Relaxed structures: Pt3AgGa2

Films of Pt3AgGa2 with (110) faces were cut to different thicknesses. Each has the bulk's composition, and bare surfaces. The in-plane lattice was held at the bulk's, and all atoms relaxed.

The (110) surface of Pt3AgGa2 (P4/mmm), 4.0 Å film, relaxed in r2SCAN (VASP):
12
Lattice="11.0832 0 0 0 4.0611 0 0 0 15.0208" pbc="T T F"
Ga 1.618 0 6.217
Ga 9.465 0 6.217
Pt 0 2.031 6.455
Pt 3.018 2.031 6.587
Pt 8.066 2.031 6.587
Ag 5.542 0 6.653
Pt 3.018 0 8.434
Pt 8.066 0 8.434
Ag 5.542 2.031 8.368
Pt 0 0 8.566
Ga 1.618 2.031 8.804
Ga 9.465 2.031 8.804

The (110) surface of Pt3AgGa2 (P4/mmm), 4.0 Å film, relaxed in PBEsol (VASP):
12
Lattice="11.0083 0 0 0 4.0368 0 0 0 15.0208" pbc="T T F"
Ga 1.627 0 6.227
Ga 9.381 0 6.227
Pt 0 2.018 6.483
Pt 3.053 2.018 6.599
Pt 7.955 2.018 6.599
Ag 5.504 0 6.657
Pt 3.053 0 8.422
Pt 7.955 0 8.422
Ag 5.504 2.018 8.363
Pt 0 0 8.538
Ga 1.627 2.018 8.794
Ga 9.381 2.018 8.794

The (110) surface of Pt3AgGa2 (P4/mmm), 6.1 Å film, relaxed in r2SCAN (VASP):
18
Lattice="11.0832 0 0 0 4.0611 0 0 0 17.0416" pbc="T T F"
Ga 1.723 0 6.16
Ga 9.36 0 6.16
Pt 0 2.031 6.515
Ag 5.542 0 6.57
Pt 3.155 2.031 6.567
Pt 7.928 2.031 6.567
Pt 0 0 8.521
Pt 3.38 0 8.521
Pt 7.703 0 8.521
Ga 1.669 2.031 8.521
Ag 5.542 2.031 8.521
Ga 9.414 2.031 8.521
Ag 5.542 0 10.471
Pt 0 2.031 10.527
Pt 3.155 2.031 10.475
Pt 7.928 2.031 10.475
Ga 1.723 0 10.882
Ga 9.36 0 10.882

The (110) surface of Pt3AgGa2 (P4/mmm), 6.1 Å film, relaxed in PBEsol (VASP):
18
Lattice="11.0083 0 0 0 4.0368 0 0 0 17.0416" pbc="T T F"
Ga 1.746 0 6.212
Ga 9.262 0 6.212
Pt 0 2.018 6.545
Ag 5.504 0 6.572
Pt 3.225 2.018 6.603
Pt 7.783 2.018 6.603
Pt 0 0 8.521
Pt 3.393 0 8.521
Pt 7.616 0 8.521
Ga 1.677 2.018 8.521
Ag 5.504 2.018 8.521
Ga 9.331 2.018 8.521
Pt 3.225 2.018 10.439
Pt 7.783 2.018 10.439
Ag 5.504 0 10.47
Pt 0 2.018 10.497
Ga 1.746 0 10.83
Ga 9.262 0 10.83

The (110) surface of Pt3AgGa2 (P4/mmm), 8.1 Å film, relaxed in r2SCAN (VASP):
24
Lattice="11.0832 0 0 0 4.0611 0 0 0 19.0625" pbc="T T F"
Ga 1.709 0 6.136
Ga 9.374 0 6.136
Ag 5.542 0 6.507
Pt 3.162 2.031 6.52
Pt 7.921 2.031 6.52
Pt 0 2.031 6.612
Ag 5.542 2.031 8.427
Pt 3.438 0 8.52
Pt 7.646 0 8.52
Ga 1.784 2.031 8.53
Ga 9.3 2.031 8.53
Pt 0 0 8.572
Ga 1.784 0 10.533
Ga 9.3 0 10.533
Pt 0 2.031 10.491
Pt 3.438 2.031 10.543
Pt 7.646 2.031 10.543
Ag 5.542 0 10.636
Pt 0 0 12.451
Pt 3.162 0 12.542
Pt 7.921 0 12.542
Ag 5.542 2.031 12.555
Ga 1.709 2.031 12.926
Ga 9.374 2.031 12.926

The (110) surface of Pt3AgGa2 (P4/mmm), 8.1 Å film, relaxed in PBEsol (VASP):
24
Lattice="11.0083 0 0 0 4.0368 0 0 0 19.0625" pbc="T T F"
Ga 1.724 0 6.181
Ga 9.284 0 6.181
Ag 5.504 0 6.537
Pt 0 2.018 6.626
Pt 3.218 2.018 6.562
Pt 7.791 2.018 6.562
Ag 5.504 2.018 8.448
Pt 3.438 0 8.535
Pt 7.57 0 8.535
Ga 1.771 2.018 8.528
Ga 9.237 2.018 8.528
Pt 0 0 8.571
Ga 1.771 0 10.535
Ga 9.237 0 10.535
Pt 0 2.018 10.491
Pt 3.438 2.018 10.528
Pt 7.57 2.018 10.528
Ag 5.504 0 10.615
Pt 0 0 12.436
Pt 3.218 0 12.501
Pt 7.791 0 12.501
Ag 5.504 2.018 12.525
Ga 1.724 2.018 12.882
Ga 9.284 2.018 12.882
